Ga7AlSb8 (R3m)

Ga7AlSb8 was derived from Ga7AlP8 (R3m; itself made from GaP by substitution) by replacing P by Sb.

r2SCAN: meta-GGA DFT (our DFT code), gave the structure
HSE06: hybrid DFT (our DFT code), at the r2SCAN geometry

Computing times, on virtual CPUs of a shared AMD EPYC server
Method | k-points | One run
r2SCAN (our DFT code) | 6×6×6 | 1.8 min on 2 CPUs
SCAN+rVV10 (VASP) | 6×6×6 | not given
HSE06 (our DFT code) | 4×4×4 | 57 s on 8 CPUs
r2SCANh (our DFT code) | 4×4×4 | 99 s on 8 CPUs
One run is the wall time to compute the 16-atom cell from scratch, at fixed geometry with those k-points, plus any analysis of its bands, orbitals and charges, which differs between methods.

Spin-orbit coupling is left out of the properties listed below, though the crystal holds Sb. For the thermal conductivity, force constants were fitted to randomly displaced supercells, with k-meshes of their own, for the phonons' Boltzmann equation with three-phonon, four-phonon and isotope scattering. The crystal is perfect, ordered and at its 0 K volume, and conduction and scattering by electrons are left out. With r2SCAN or PBEsol, half of about 90 measured crystals came within a fifth and nine in ten within a factor of 2, not counting the softest and most anharmonic, for which no value is given. Where a gap was too narrow for Born charges, long-range dipole forces are left out, which in tests changed a value by up to about 10%. A random alloy can conduct several times less than an ordered one, and tens of times less if its masses differ widely. A learned potential lacks long-range dipole forces, and is typically 10 to 25% from DFT.

The crystal is trigonal (R3m). Its primitive cell in extended XYZ format, in Å:
16
Lattice="-4.3434 0 0 2.1717 -3.7615 0 2.1717 1.2538 28.3196" pbc="T T T"
Al -2.172 -1.254 14.155
Sb 0 0 2.654
Sb -2.172 -1.254 6.189
Sb 0 -2.508 9.723
Sb 0 0 13.263
Sb 2.172 -1.254 16.83
Sb 0 -2.508 20.37
Sb 0 0 23.904
Sb 2.172 -1.254 27.438
Ga 0 -2.508 28.318
Ga -2.172 -1.254 3.533
Ga 0 -2.508 7.068
Ga 0 0 10.603
Ga 0 -2.508 17.717
Ga 0 0 21.248
Ga 2.172 -1.254 24.783

Property | r2SCAN | HSE06
Band gap (eV) | 0.48 | 0.82
Formation energy (eV/atom) | −0.233 | n/a
Volume per atom (Å³) | 28.92 | n/a
Mean lattice thermal conductivity at 300 K (W/(m K)) | 31.7 | n/a

In r2SCAN the gap is direct; the valence edge is mainly Sb p; the conduction edge is mainly Ga s and Sb s. Local-orbital LDA in the program SIESTA disagrees on the band gap, giving 0.00 eV. SCAN+rVV10 typically makes a semiconductor's gap 0.8 eV too narrow. SCAN+rVV10 in the program VASP disagrees on the band gap, giving 0.08 eV.

At 0 K, r2SCAN finds no imaginary vibration at the zone centre.